Relaxed structures: Sc2AuTl

Superlattices of Sc2AuTl and Sc2AuCd were built with (001) interfaces. Each has n planes of Tl and then n of Cd, and n was varied. Indices refer to the conventional cell of the ordered crystal (P4/mmm). Each stands free: its atoms and lattice relaxed, so the two kinds of layer share one in-plane lattice. The two pure crystals are given unstrained, in the same structure.

Sc2AuTl (P4/mmm), relaxed in HSE06:
{"group": "P4/mmm", "cell": {"a": 3.472, "c": 7.081}, "sites": [["Au", "1c", 0.5, 0.5, 0], ["Sc", "2g", 0, 0, 0.2299], ["Tl", "1d", 0.5, 0.5, 0.5]]}

Sc4Au2TlCd (P4/mmm), 1 + 1 superlattice, relaxed in PBEsol:
{"group": "P4/mmm", "cell": {"a": 3.402, "c": 14.069}, "sites": [["Au", "2h", 0.5, 0.5, 0.2424], ["Cd", "1c", 0.5, 0.5, 0], ["Sc", "2g", 0, 0, 0.1303], ["Sc", "2g", 0, 0, 0.3618], ["Tl", "1d", 0.5, 0.5, 0.5]]}

Sc4Au2TlCd (P4/mmm), 1 + 1 superlattice, relaxed in r2SCAN+SOC:
{"group": "P4/mmm", "cell": {"a": 3.426, "c": 14.174}, "sites": [["Au", "2h", 0.5, 0.5, 0.2417], ["Cd", "1c", 0.5, 0.5, 0], ["Sc", "2g", 0, 0, 0.1315], ["Sc", "2g", 0, 0, 0.3619], ["Tl", "1d", 0.5, 0.5, 0.5]]}

Sc4Au2TlCd (P4/mmm), 1 + 1 superlattice, relaxed in HSE06:
{"group": "P4/mmm", "cell": {"a": 3.43, "c": 14.309}, "sites": [["Au", "2h", 0.5, 0.5, 0.2421], ["Cd", "1c", 0.5, 0.5, 0], ["Sc", "2g", 0, 0, 0.131], ["Sc", "2g", 0, 0, 0.3625], ["Tl", "1d", 0.5, 0.5, 0.5]]}

Sc4Au2TlCd (P4/mmm), 2 + 2 superlattice, relaxed in r2SCAN (doubtful: the k-mesh, or the interpolation on it, may be too coarse):
{"group": "P4/mmm", "cell": {"a": 3.393, "c": 29.037}, "sites": [["Au", "1c", 0.5, 0.5, 0], ["Au", "1d", 0.5, 0.5, 0.5], ["Au", "2h", 0.5, 0.5, 0.2435], ["Cd", "2h", 0.5, 0.5, 0.1233], ["Sc", "2g", 0, 0, 0.0575], ["Sc", "2g", 0, 0, 0.1886], ["Sc", "2g", 0, 0, 0.3045], ["Sc", "2g", 0, 0, 0.442], ["Tl", "2h", 0.5, 0.5, 0.3735]]}

Sc4Au2TlCd (P4/mmm), 2 + 2 superlattice, relaxed in PBEsol (doubtful: the k-mesh, or the interpolation on it, may be too coarse):
{"group": "P4/mmm", "cell": {"a": 3.356, "c": 28.856}, "sites": [["Au", "1c", 0.5, 0.5, 0], ["Au", "1d", 0.5, 0.5, 0.5], ["Au", "2h", 0.5, 0.5, 0.2435], ["Cd", "2h", 0.5, 0.5, 0.1231], ["Sc", "2g", 0, 0, 0.0576], ["Sc", "2g", 0, 0, 0.188], ["Sc", "2g", 0, 0, 0.3042], ["Sc", "2g", 0, 0, 0.4418], ["Tl", "2h", 0.5, 0.5, 0.3733]]}

Sc4Au2TlCd (P4/mmm), 2 + 2 superlattice, relaxed in r2SCAN+SOC (doubtful: the k-mesh, or the interpolation on it, may be too coarse):
{"group": "P4/mmm", "cell": {"a": 3.391, "c": 28.889}, "sites": [["Au", "1c", 0.5, 0.5, 0], ["Au", "1d", 0.5, 0.5, 0.5], ["Au", "2h", 0.5, 0.5, 0.2436], ["Cd", "2h", 0.5, 0.5, 0.1235], ["Sc", "2g", 0, 0, 0.0574], ["Sc", "2g", 0, 0, 0.189], ["Sc", "2g", 0, 0, 0.3048], ["Sc", "2g", 0, 0, 0.442], ["Tl", "2h", 0.5, 0.5, 0.3737]]}

Sc4Au2TlCd (P4/mmm), 2 + 2 superlattice, relaxed in HSE06 (doubtful: the k-mesh, or the interpolation on it, may be too coarse):
{"group": "P4/mmm", "cell": {"a": 3.409, "c": 29.008}, "sites": [["Au", "1c", 0.5, 0.5, 0], ["Au", "1d", 0.5, 0.5, 0.5], ["Au", "2h", 0.5, 0.5, 0.2444], ["Cd", "2h", 0.5, 0.5, 0.1239], ["Sc", "2g", 0, 0, 0.0577], ["Sc", "2g", 0, 0, 0.1895], ["Sc", "2g", 0, 0, 0.3055], ["Sc", "2g", 0, 0, 0.4425], ["Tl", "2h", 0.5, 0.5, 0.3742]]}

Sc2AuCd (P4/mmm), relaxed in PBEsol:
{"group": "P4/mmm", "cell": {"a": 3.429, "c": 6.789}, "sites": [["Au", "1c", 0.5, 0.5, 0], ["Cd", "1d", 0.5, 0.5, 0.5], ["Sc", "2g", 0, 0, 0.2362]]}

Sc2AuCd (P4/mmm), relaxed in r2SCAN+SOC:
{"group": "P4/mmm", "cell": {"a": 3.456, "c": 6.842}, "sites": [["Au", "1c", 0.5, 0.5, 0], ["Cd", "1d", 0.5, 0.5, 0.5], ["Sc", "2g", 0, 0, 0.2348]]}

Sc2AuCd (P4/mmm), relaxed in HSE06:
{"group": "P4/mmm", "cell": {"a": 3.45, "c": 6.96}, "sites": [["Au", "1c", 0.5, 0.5, 0], ["Cd", "1d", 0.5, 0.5, 0.5], ["Sc", "2g", 0, 0, 0.2347]]}
